Relaxed structures: Zr3Rh2PdAl3

In Zr3Rh2PdAl3, a fraction x of the Al atoms was replaced by In. Every composition used one cell of 9 atoms with 3 of these sites, and the atoms and the lattice relaxed.

Zr3Rh2PdAl3 (P-62m), relaxed in r2SCAN (our DFT code):
{"group": "P-62m", "cell": {"a": 7.211, "c": 3.459}, "sites": [["Al", "3g", 0, 0.7404, 0.5], ["Pd", "1a", 0, 0, 0], ["Rh", "2d", "1/3", "2/3", 0.5], ["Zr", "3f", 0, 0.4084, 0]]}

Zr3Rh2PdAl3 (P-62m), relaxed in LDA (GPAW):
{"group": "P-62m", "cell": {"a": 7.11, "c": 3.411}, "sites": [["Al", "3g", 0, 0.7389, 0.5], ["Pd", "1a", 0, 0, 0], ["Rh", "2d", "1/3", "2/3", 0.5], ["Zr", "3f", 0, 0.4066, 0]]}

Zr3Rh2PdAl3 (P-62m), relaxed in MS-PBEl (VASP):
{"group": "P-62m", "cell": {"a": 7.203, "c": 3.473}, "sites": [["Al", "3g", 0, 0.7404, 0.5], ["Pd", "1a", 0, 0, 0], ["Rh", "2d", "1/3", "2/3", 0.5], ["Zr", "3f", 0, 0.4078, 0]]}

Zr3Rh2PdAl3 (P-62m), relaxed in HSE06 (our DFT code):
{"group": "P-62m", "cell": {"a": 7.257, "c": 3.393}, "sites": [["Al", "3g", 0, 0.7386, 0.5], ["Pd", "1a", 0, 0, 0], ["Rh", "2d", "1/3", "2/3", 0.5], ["Zr", "3f", 0, 0.4086, 0]]}

Zr3Rh2PdAl2In (Amm2), relaxed in PBEsol (our DFT code):
{"group": "Amm2", "cell": {"a": 3.413, "b": 12.532, "c": 7.378}, "sites": [["Al", "4e", 0.5, 0.1332, 0.1322], ["In", "2b", 0.5, 0, 0.7346], ["Pd", "2a", 0, 0, 0.0177], ["Rh", "4e", 0.5, 0.1702, 0.4906], ["Zr", "2a", 0, 0, 0.3996], ["Zr", "4d", 0, 0.2057, 0.8013]]}

Zr3Rh2PdAl2In (Amm2), relaxed in LDA (GPAW):
{"group": "Amm2", "cell": {"a": 3.398, "b": 12.401, "c": 7.302}, "sites": [["Al", "4e", 0.5, 0.1328, 0.132], ["In", "2b", 0.5, 0, 0.735], ["Pd", "2a", 0, 0, 0.0173], ["Rh", "4e", 0.5, 0.1702, 0.4906], ["Zr", "2a", 0, 0, 0.4003], ["Zr", "4d", 0, 0.2053, 0.801]]}

Zr3Rh2PdAl2In (Amm2), relaxed in MS-PBEl (VASP):
{"group": "Amm2", "cell": {"a": 3.448, "b": 12.605, "c": 7.418}, "sites": [["Al", "4e", 0.5, 0.1324, 0.1314], ["In", "2b", 0.5, 0, 0.7359], ["Pd", "2a", 0, 0, 0.0181], ["Rh", "4e", 0.5, 0.1702, 0.4909], ["Zr", "2a", 0, 0, 0.4006], ["Zr", "4d", 0, 0.206, 0.8004]]}

Zr3Rh2PdAl2In (Amm2), relaxed in HSE06 (our DFT code):
{"group": "Amm2", "cell": {"a": 3.411, "b": 12.609, "c": 7.443}, "sites": [["Al", "4e", 0.5, 0.1326, 0.1313], ["In", "2b", 0.5, 0, 0.7357], ["Pd", "2a", 0, 0, 0.0183], ["Rh", "4e", 0.5, 0.1699, 0.4894], ["Zr", "2a", 0, 0, 0.401], ["Zr", "4d", 0, 0.2076, 0.8018]]}

Zr3Rh2PdAlIn2 (Amm2), relaxed in PBEsol (our DFT code):
{"group": "Amm2", "cell": {"a": 3.4, "b": 12.987, "c": 7.373}, "sites": [["Al", "2b", 0.5, 0, 0.7307], ["In", "4e", 0.5, 0.1348, 0.1362], ["Pd", "2a", 0, 0, 0.98], ["Rh", "4e", 0.5, 0.1613, 0.5114], ["Zr", "2a", 0, 0, 0.4106], ["Zr", "4d", 0, 0.1959, 0.7918]]}

Zr3Rh2PdIn3 (P-62m), relaxed in PBEsol (our DFT code):
{"group": "P-62m", "cell": {"a": 7.534, "c": 3.402}, "sites": [["In", "3g", 0, 0.7277, 0.5], ["Pd", "1a", 0, 0, 0], ["Rh", "2d", "1/3", "2/3", 0.5], ["Zr", "3f", 0, 0.4016, 0]]}

Zr3Rh2PdIn3 (P-62m), relaxed in MS-PBEl (VASP):
{"group": "P-62m", "cell": {"a": 7.569, "c": 3.446}, "sites": [["In", "3g", 0, 0.7291, 0.5], ["Pd", "1a", 0, 0, 0], ["Rh", "2d", "1/3", "2/3", 0.5], ["Zr", "3f", 0, 0.4027, 0]]}
